Crystal record: Pb4Br4ICl3 (Cm)

This crystal was built from PbBrI (P21/m) by replacing 75% of the I by Cl in an ordered pattern.

Our DFT code relaxed the cell in r2SCAN+rVV10, with our DFT code's soft PAW datasets, plane waves to 500 eV, Gaussian smearing of 0.02 eV. That geometry also served for the hybrid HSE06 (our DFT code). A copy was also relaxed with rVV10 (our DFT code).

Computing times, on virtual CPUs of a shared Intel Xeon server
Method | k-points | One run
r2SCAN+rVV10 (our DFT code) | 3×3×3 | 2 min on 2 CPUs
rVV10 (our DFT code) | 3×3×3 | 2.3 min on 1 CPU
rSCAN (VASP) | 3×3×3 | not given
HSE06 (our DFT code) | 2×2×2 | 3.3 min on 1 CPU
One run is the wall time to compute the 12-atom cell from scratch, at fixed geometry with those k-points, plus any analysis of its bands, orbitals and charges, which differs between methods. Semilocal runs correct the energies, forces and stresses of HSE06 (our DFT code) for a coarse k-mesh, and a single run's time leaves them out.

Spin-orbit coupling is left out of the properties listed below, though the crystal holds I and Pb. The formation energy's elemental references include the Br2 molecule and the I2 molecule. The HSE06 k-mesh is coarse, which can put its gap about 0.05 eV off.

{"space_group": "Cm (No. 8)", "abc_angstrom": [12.601, 9.022, 7.712], "angles": [90, 113.23, 90], "sites": [["Br", "4b", 0.4968, 0.2057, 0.9924], ["Br", "2a", 0.7748, 0, 0.0223], ["Br", "2a", 0.2107, 0, 0.0082], ["Cl", "4b", 0.0039, 0.2113, 0.4838], ["Cl", "2a", 0.2789, 0, 0.5287], ["I", "2a", 0.7443, 0, 0.4721], ["Pb", "4b", 0.2436, 0.2409, 0.7535], ["Pb", "2a", 0.0325, 0, 0.2266], ["Pb", "2a", 0.4703, 0, 0.2826]]}

At 0 K, r2SCAN+rVV10 finds a vibration that is very soft or unstable.

Band gap (eV): r2SCAN+rVV10 gives 3.01, HSE06 gives 3.51, rVV10 gives 2.46
Formation energy (eV/atom): r2SCAN+rVV10 gives −1.260, rVV10 gives −1.210
Volume per atom (Å³): r2SCAN+rVV10 gives 33.57, rVV10 gives 34.18
Harmonic-mean electron mass (m_e): r2SCAN+rVV10 gives 0.650, HSE06 gives 0.644, rVV10 gives 0.638

In r2SCAN+rVV10 the valence edge is mainly Br p and I p; the conduction edge is mainly Pb p.